Relaxed structures: FeP4

Biaxial strain was applied to FeP4 in the (001) plane. Positive strain is tensile. The atoms and the rest of the lattice relaxed, so that the only stress is the imposed one.

FeP4 (C2/c), -1.5% biaxial strain in the (001) plane, relaxed in PBEsol (VASP):
{"group": "C2/c", "cell": {"a": 4.938, "b": 10.153, "c": 11.034, "beta": 90.73}, "sites": [["Fe", "4d", 0.25, 0.25, 0.5], ["Fe", "4e", 0, 0.0753, 0.25], ["P", "8f", 0.0381, 0.0935, 0.0512], ["P", "8f", 0.059, 0.396, 0.0246], ["P", "8f", 0.2013, 0.2699, 0.7055], ["P", "8f", 0.2032, 0.4269, 0.2156]]}

FeP4 (C2/c), -3% biaxial strain in the (001) plane, relaxed in PBEsol (VASP):
{"group": "C2/c", "cell": {"a": 4.863, "b": 9.999, "c": 11.092, "beta": 90.5}, "sites": [["Fe", "4d", 0.25, 0.25, 0.5], ["Fe", "4e", 0, 0.0755, 0.25], ["P", "8f", 0.0385, 0.0934, 0.0521], ["P", "8f", 0.0591, 0.3958, 0.0253], ["P", "8f", 0.2001, 0.2701, 0.7044], ["P", "8f", 0.2036, 0.4265, 0.215]]}

FeP4 (C2/c), -4.5% biaxial strain in the (001) plane, relaxed in PBEsol (VASP):
{"group": "C2/c", "cell": {"a": 4.788, "b": 9.844, "c": 11.159, "beta": 90.23}, "sites": [["Fe", "4d", 0.25, 0.25, 0.5], ["Fe", "4e", 0, 0.0757, 0.25], ["P", "8f", 0.0389, 0.0931, 0.0532], ["P", "8f", 0.0594, 0.3957, 0.0263], ["P", "8f", 0.1986, 0.2703, 0.703], ["P", "8f", 0.2041, 0.426, 0.2143]]}

FeP4 (C2/c), -4.5% biaxial strain in the (001) plane, other dimensions held, relaxed in PBEsol (VASP):
{"group": "C2/c", "cell": {"a": 4.788, "b": 9.844, "c": 10.985, "beta": 90.89}, "sites": [["Fe", "4d", 0.25, 0.25, 0.5], ["Fe", "4e", 0, 0.0755, 0.25], ["P", "8f", 0.0393, 0.0932, 0.0527], ["P", "8f", 0.0592, 0.3957, 0.0254], ["P", "8f", 0.1986, 0.2704, 0.7036], ["P", "8f", 0.2039, 0.4261, 0.2147]]}
